Relaxed structures: TaNbCN

In TaNbCN, every Nb atom was replaced by V or Zr. Each began in the structure of TaNbCN, and the atoms and the lattice relaxed within its symmetry.

TaNbCN (P63mc), relaxed in AM05 (VASP):
{"group": "P6_3mc", "cell": {"a": 3.104, "c": 10.567}, "sites": [["C", "2a", 0, 0, 0.0027], ["N", "2b", "1/3", "2/3", 0.7445], ["Nb", "2b", "1/3", "2/3", 0.3879], ["Ta", "2b", "1/3", "2/3", 0.1149]]}

TaNbCN (P63mc), relaxed in r2SCAN+SOC (our DFT code):
{"group": "P6_3mc", "cell": {"a": 3.123, "c": 10.563}, "sites": [["C", "2a", 0, 0, 0.0025], ["N", "2b", "1/3", "2/3", 0.7453], ["Nb", "2b", "1/3", "2/3", 0.3881], ["Ta", "2b", "1/3", "2/3", 0.1141]]}

TaNbCN (P63mc), relaxed in MS1 (VASP):
{"group": "P6_3mc", "cell": {"a": 3.117, "c": 10.555}, "sites": [["C", "2a", 0, 0, 0.0022], ["N", "2b", "1/3", "2/3", 0.746], ["Nb", "2b", "1/3", "2/3", 0.3883], ["Ta", "2b", "1/3", "2/3", 0.1135]]}

TaNbCN (P63mc), relaxed in HSE06 (our DFT code):
{"group": "P6_3mc", "cell": {"a": 3.108, "c": 10.525}, "sites": [["C", "2a", 0, 0, 0.0019], ["N", "2b", "1/3", "2/3", 0.7461], ["Nb", "2b", "1/3", "2/3", 0.388], ["Ta", "2b", "1/3", "2/3", 0.114]]}

TaNbCN (P63mc), relaxed in LDA (SIESTA):
{"group": "P6_3mc", "cell": {"a": 3.085, "c": 10.487}, "sites": [["C", "2a", 0, 0, 0.0022], ["N", "2b", "1/3", "2/3", 0.7459], ["Nb", "2b", "1/3", "2/3", 0.3869], ["Ta", "2b", "1/3", "2/3", 0.115]]}

TaVCN (P63mc), relaxed in PBEsol (our DFT code):
{"group": "P6_3mc", "cell": {"a": 3.012, "c": 10.081}, "sites": [["C", "2a", 0, 0, 0.4901], ["N", "2b", "1/3", "2/3", 0.7512], ["Ta", "2b", "1/3", "2/3", 0.1176], ["V", "2b", "1/3", "2/3", 0.391]]}

TaVCN (P63mc), relaxed in AM05 (VASP):
{"group": "P6_3mc", "cell": {"a": 3.011, "c": 10.081}, "sites": [["C", "2a", 0, 0, 0.4904], ["N", "2b", "1/3", "2/3", 0.751], ["Ta", "2b", "1/3", "2/3", 0.1176], ["V", "2b", "1/3", "2/3", 0.391]]}

TaVCN (P63mc), relaxed in r2SCAN+SOC (our DFT code):
{"group": "P6_3mc", "cell": {"a": 3.031, "c": 10.117}, "sites": [["C", "2a", 0, 0, 0.4909], ["N", "2b", "1/3", "2/3", 0.7498], ["Ta", "2b", "1/3", "2/3", 0.1175], ["V", "2b", "1/3", "2/3", 0.3918]]}

TaVCN (P63mc), relaxed in MS1 (VASP):
{"group": "P6_3mc", "cell": {"a": 3.031, "c": 10.108}, "sites": [["C", "2a", 0, 0, 0.4912], ["N", "2b", "1/3", "2/3", 0.7516], ["Ta", "2b", "1/3", "2/3", 0.1165], ["V", "2b", "1/3", "2/3", 0.3907]]}

TaVCN (P63mc), relaxed in HSE06 (our DFT code):
{"group": "P6_3mc", "cell": {"a": 3.014, "c": 10.075}, "sites": [["C", "2a", 0, 0, 0.4902], ["N", "2b", "1/3", "2/3", 0.7508], ["Ta", "2b", "1/3", "2/3", 0.1171], ["V", "2b", "1/3", "2/3", 0.3919]]}

TaZrCN (P63mc), relaxed in PBEsol (our DFT code):
{"group": "P6_3mc", "cell": {"a": 3.146, "c": 10.874}, "sites": [["C", "2a", 0, 0, 0.0074], ["N", "2b", "1/3", "2/3", 0.7421], ["Ta", "2b", "1/3", "2/3", 0.1158], ["Zr", "2b", "1/3", "2/3", 0.3847]]}

TaZrCN (P63mc), relaxed in AM05 (VASP):
{"group": "P6_3mc", "cell": {"a": 3.143, "c": 10.87}, "sites": [["C", "2a", 0, 0, 0.0074], ["N", "2b", "1/3", "2/3", 0.7421], ["Ta", "2b", "1/3", "2/3", 0.1158], ["Zr", "2b", "1/3", "2/3", 0.3848]]}

TaZrCN (P63mc), relaxed in r2SCAN+SOC (our DFT code):
{"group": "P6_3mc", "cell": {"a": 3.168, "c": 10.913}, "sites": [["C", "2a", 0, 0, 0.008], ["N", "2b", "1/3", "2/3", 0.7418], ["Ta", "2b", "1/3", "2/3", 0.1155], ["Zr", "2b", "1/3", "2/3", 0.3847]]}

TaZrCN (P63mc), relaxed in MS1 (VASP):
{"group": "P6_3mc", "cell": {"a": 3.165, "c": 10.91}, "sites": [["C", "2a", 0, 0, 0.0076], ["N", "2b", "1/3", "2/3", 0.7422], ["Ta", "2b", "1/3", "2/3", 0.1152], ["Zr", "2b", "1/3", "2/3", 0.385]]}

TaZrCN (P63mc), relaxed in HSE06 (our DFT code):
{"group": "P6_3mc", "cell": {"a": 3.154, "c": 10.886}, "sites": [["C", "2a", 0, 0, 0.0072], ["N", "2b", "1/3", "2/3", 0.7421], ["Ta", "2b", "1/3", "2/3", 0.1158], ["Zr", "2b", "1/3", "2/3", 0.3849]]}

TaZrCN (P63mc), relaxed in LDA (SIESTA):
{"group": "P6_3mc", "cell": {"a": 3.129, "c": 10.816}, "sites": [["C", "2a", 0, 0, 0.0077], ["N", "2b", "1/3", "2/3", 0.7418], ["Ta", "2b", "1/3", "2/3", 0.116], ["Zr", "2b", "1/3", "2/3", 0.3845]]}

TaZrCN (P63mc), held on the lattice of TaNbCN, relaxed in r2SCAN (our DFT code):
{"group": "P6_3mc", "cell": {"a": 3.124, "c": 10.565}, "sites": [["C", "2a", 0, 0, 0.0073], ["N", "2b", "1/3", "2/3", 0.7427], ["Ta", "2b", "1/3", "2/3", 0.1159], ["Zr", "2b", "1/3", "2/3", 0.3842]]}

TaZrCN (P63mc), held on the lattice of TaNbCN, relaxed in PBEsol (our DFT code):
{"group": "P6_3mc", "cell": {"a": 3.1, "c": 10.54}, "sites": [["C", "2a", 0, 0, 0.0068], ["N", "2b", "1/3", "2/3", 0.7429], ["Ta", "2b", "1/3", "2/3", 0.1162], ["Zr", "2b", "1/3", "2/3", 0.3841]]}

TaZrCN (P63mc), held on the lattice of TaNbCN, relaxed in AM05 (VASP):
{"group": "P6_3mc", "cell": {"a": 3.104, "c": 10.567}, "sites": [["C", "2a", 0, 0, 0.0068], ["N", "2b", "1/3", "2/3", 0.7429], ["Ta", "2b", "1/3", "2/3", 0.1161], ["Zr", "2b", "1/3", "2/3", 0.3842]]}

TaZrCN (P63mc), held on the lattice of TaNbCN, relaxed in r2SCAN+SOC (our DFT code):
{"group": "P6_3mc", "cell": {"a": 3.123, "c": 10.563}, "sites": [["C", "2a", 0, 0, 0.0074], ["N", "2b", "1/3", "2/3", 0.7426], ["Ta", "2b", "1/3", "2/3", 0.1159], ["Zr", "2b", "1/3", "2/3", 0.3841]]}

TaZrCN (P63mc), held on the lattice of TaNbCN, relaxed in MS1 (VASP):
{"group": "P6_3mc", "cell": {"a": 3.117, "c": 10.555}, "sites": [["C", "2a", 0, 0, 0.0069], ["N", "2b", "1/3", "2/3", 0.743], ["Ta", "2b", "1/3", "2/3", 0.1157], ["Zr", "2b", "1/3", "2/3", 0.3844]]}

TaZrCN (P63mc), held on the lattice of TaNbCN, relaxed in HSE06 (our DFT code):
{"group": "P6_3mc", "cell": {"a": 3.108, "c": 10.523}, "sites": [["C", "2a", 0, 0, 0.0066], ["N", "2b", "1/3", "2/3", 0.7431], ["Ta", "2b", "1/3", "2/3", 0.1161], ["Zr", "2b", "1/3", "2/3", 0.3842]]}
